Magnetic moments of Ho2Pr2Ni13B4 (Cmmm)

The starting structure is that of Ho4Ni13C4 (Cmmm), with the Ho on one of its sites replaced by Pr, and C replaced by B.

VASP relaxed the atoms and the lattice in PBE, with PBE PAW potentials (B, Ni_pv, Pr_3, Ho_3), a 520 eV cutoff, Gaussian smearing of 0.1 eV and 3×3×7 k-points along the computed cell's own vectors. The spins are collinear and spin–orbit coupling is left out, so no moment has an orbital part. An atom's moment is the part within a sphere round it, so the atoms' moments needn't add up to the cell's.

Computing times, on virtual CPUs of a shared server
Method | k-points | Work | Runs | Total CPU time
PBE (VASP) | 3×3×7 | 1 cell of 21 atoms, relaxed | 4 | 4.7 h
A total includes any relaxation, mostly from another method's geometry, and further runs for band edges, spin states, other properties or references, whose cells and meshes can differ.

The 4f electrons of Pr are frozen in the core, as in Pr³⁺, so no computed moment includes theirs. By Hund's rules the free ion has 3.2 μB, from spin and orbit together, and a crystal's field can lower that. The 4f electrons of Ho are frozen in the core, as in Ho³⁺, so no computed moment includes theirs. By Hund's rules the free ion has 10 μB, from spin and orbit together, and a crystal's field can lower that. The PBE formation energy is against the pure elements, each relaxed by the same method, and has no fitted corrections. In a test on known compounds, such values lay typically 0.05 eV per atom from measured enthalpies, and over 0.18 in one case of ten. It doesn't show whether the crystal is stable against other compounds.

The crystal is orthorhombic, Cmmm (No. 65), with a = 12.001 Å, b = 12.305 Å, c = 3.901 Å. These and the sites are of the conventional cell, and the computed one has 21 atoms.

Element | Site | Position | Spin moment in PBE, without the 4f electrons of Pr and Ho (μB)
B | 4i | 0, 0.4361, 0 | 0.00
B | 4e | 1/4, 1/4, 0 | 0.00
Ni | 2a | 0, 0, 0 | 0.00
Ni | 8p | 0.1078, 0.3196, 0 | 0.00
Ni | 4f | 1/4, 1/4, 1/2 | 0.00
Ni | 8p | 0.1849, 0.1041, 0 | 0.00
Ni | 4h | 0.1261, 0, 1/2 | 0.00
Pr | 4j | 0, 0.1912, 1/2 | 0.00
Ho | 4h | 0.3496, 0, 1/2 | 0.00

Property | Method and value
Net spin moment of the 21-atom cell, without the 4f electrons of Pr and Ho | PBE gives 0.00 μB
Formation energy | PBE gives −0.344 eV/atom
Volume | PBE gives 13.72 Å³ per atom

In PBE the state given has no atom with a moment of 0.1 μB or more, and no gap or one of under 0.1 eV. Its spins started with sizes of 1.5 μB on Ni. The crystal was first relaxed from a start with parallel spins, and two other patterns of signs were then tried at that geometry. Both ended with much the same moments as the first. An order that wasn't tried may lie lower. The relaxation kept the symmetry of the atoms and their starting spins. Any distortions of under 0.02 Å were then averaged out.